Relaxed structures: SnSe2O6

In SnSe2O6, a fraction x of the Sn atoms was replaced by Ti. Every composition used one cell of 18 atoms with 2 of these sites, and the atoms and the lattice relaxed.

TiSe2O6 (P21/c), relaxed in PBEsol (VASP):
{"group": "P2_1/c", "cell": {"a": 4.766, "b": 8.342, "c": 6.79, "beta": 110.39}, "sites": [["O", "4e", 0.1729, 0.6577, 0.4114], ["O", "4e", 0.2355, 0.1568, 0.8242], ["O", "4e", 0.3963, 0.0537, 0.2475], ["Se", "4e", 0.1267, 0.145, 0.3205], ["Ti", "2b", 0.5, 0, 0]]}
